Relaxed structures: Fe2Ni

In Fe2Ni, every Ni atom was replaced by Mn or Co. Each began in the structure of Fe2Ni, and the atoms and the lattice relaxed within its symmetry.

Fe2Ni (Cmcm), spin-polarized, relaxed in PBEsol (VASP):
{"group": "Cmcm", "cell": {"a": 3.534, "b": 10.888, "c": 3.4}, "sites": [["Fe", "4c", 0, 0.0799, 0.75], ["Fe", "4c", 0, 0.2478, 0.25], ["Ni", "4c", 0, 0.4185, 0.75]]}

Fe2Ni (Cmcm), spin-polarized, relaxed in LDA (our DFT code):
{"group": "Cmcm", "cell": {"a": 3.537, "b": 10.568, "c": 3.315}, "sites": [["Fe", "4c", 0, 0.0805, 0.75], ["Fe", "4c", 0, 0.2468, 0.25], ["Ni", "4c", 0, 0.4182, 0.75]]}

Fe2Mn (Cmcm), relaxed in LDA (our DFT code):
{"group": "Cmcm", "cell": {"a": 3.392, "b": 10.164, "c": 3.393}, "sites": [["Fe", "4c", 0, 0.0838, 0.25], ["Fe", "4c", 0, 0.2499, 0.75], ["Mn", "4c", 0, 0.416, 0.25]]}

Fe2Mn (Cmcm), relaxed in r2SCAN (our DFT code):
{"group": "Cmcm", "cell": {"a": 3.429, "b": 10.271, "c": 3.435}, "sites": [["Fe", "4c", 0, 0.084, 0.25], ["Fe", "4c", 0, 0.2498, 0.75], ["Mn", "4c", 0, 0.4162, 0.25]]}

Fe2Co (Cmcm), spin-polarized, relaxed in PBEsol (VASP):
{"group": "Cmcm", "cell": {"a": 3.954, "b": 11.922, "c": 2.795}, "sites": [["Co", "4c", 0, 0.4161, 0.75], ["Fe", "4c", 0, 0.083, 0.75], ["Fe", "4c", 0, 0.2509, 0.25]]}

Fe2Co (Cmcm), spin-polarized, relaxed in LDA (our DFT code):
{"group": "Cmcm", "cell": {"a": 3.905, "b": 11.769, "c": 2.75}, "sites": [["Co", "4c", 0, 0.4153, 0.75], ["Fe", "4c", 0, 0.0823, 0.75], ["Fe", "4c", 0, 0.2497, 0.25]]}

Fe2Co (Cmcm), spin-polarized, relaxed in r2SCAN (our DFT code):
{"group": "Cmcm", "cell": {"a": 4.01, "b": 12.076, "c": 2.835}, "sites": [["Co", "4c", 0, 0.4177, 0.75], ["Fe", "4c", 0, 0.084, 0.75], ["Fe", "4c", 0, 0.2529, 0.25]]}
